Relaxed structures: Cd2SeTe

In Cd2SeTe, every Cd atom was replaced by Zn, Hg or Pb. Each began in the structure of Cd2SeTe, and the atoms and the lattice relaxed within its symmetry.

Cd2SeTe (Pmc21), relaxed in PBEsol:
{"group": "Pmc2_1", "cell": {"a": 4.449, "b": 7.68, "c": 7.268}, "sites": [["Cd", "2a", 0, 0.3461, 0.0126], ["Cd", "2b", 0.5, 0.1786, 0.4876], ["Se", "2a", 0, 0.3355, 0.376], ["Te", "2b", 0.5, 0.1703, 0.8738]]}

Zn2SeTe (Pmc21), relaxed in r2SCAN:
{"group": "Pmc2_1", "cell": {"a": 4.166, "b": 7.189, "c": 6.837}, "sites": [["Se", "2a", 0, 0.3366, 0.3748], ["Te", "2b", 0.5, 0.1704, 0.8737], ["Zn", "2a", 0, 0.3473, 0.0135], ["Zn", "2b", 0.5, 0.1806, 0.488]]}

Hg2SeTe (Pmc21), relaxed in r2SCAN:
{"group": "Pmc2_1", "cell": {"a": 4.517, "b": 7.775, "c": 7.4}, "sites": [["Hg", "2a", 0, 0.3432, 0.0156], ["Hg", "2b", 0.5, 0.1728, 0.4856], ["Se", "2a", 0, 0.3355, 0.3774], ["Te", "2b", 0.5, 0.1734, 0.8714]]}

Pb2SeTe (Pmc21), unstable to distortion according to a learned potential, relaxed in PBEsol:
{"group": "Pmc2_1", "cell": {"a": 4.788, "b": 9.909, "c": 6.36}, "sites": [["Pb", "2a", 0, 0.3439, 0.9554], ["Pb", "2b", 0.5, 0.1787, 0.4378], ["Se", "2a", 0, 0.346, 0.4257], ["Te", "2b", 0.5, 0.1474, 0.9311]]}

Pb2SeTe (Pmc21), unstable to distortion according to a learned potential, relaxed in r2SCAN (doubtful: it relaxed to a cell whose proportions differ from the given one's by over 8%):
{"group": "Pmc2_1", "cell": {"a": 4.58, "b": 10.52, "c": 6.496}, "sites": [["Pb", "2a", 0, 0.3457, 0.9655], ["Pb", "2b", 0.5, 0.1739, 0.4394], ["Se", "2a", 0, 0.3433, 0.4188], ["Te", "2b", 0.5, 0.1514, 0.9264]]}

Hg2SeTe (Pmc21), held on the lattice of Cd2SeTe, relaxed in PBEsol:
{"group": "Pmc2_1", "cell": {"a": 4.449, "b": 7.68, "c": 7.268}, "sites": [["Hg", "2a", 0, 0.3436, 0.014], ["Hg", "2b", 0.5, 0.1744, 0.4861], ["Se", "2a", 0, 0.3358, 0.3776], ["Te", "2b", 0.5, 0.1719, 0.8723]]}

Hg2SeTe (Pmc21), held on the lattice of Cd2SeTe, relaxed in r2SCAN:
{"group": "Pmc2_1", "cell": {"a": 4.494, "b": 7.753, "c": 7.338}, "sites": [["Hg", "2a", 0, 0.3434, 0.0158], ["Hg", "2b", 0.5, 0.1721, 0.4845], ["Se", "2a", 0, 0.3355, 0.3784], ["Te", "2b", 0.5, 0.1736, 0.8714]]}
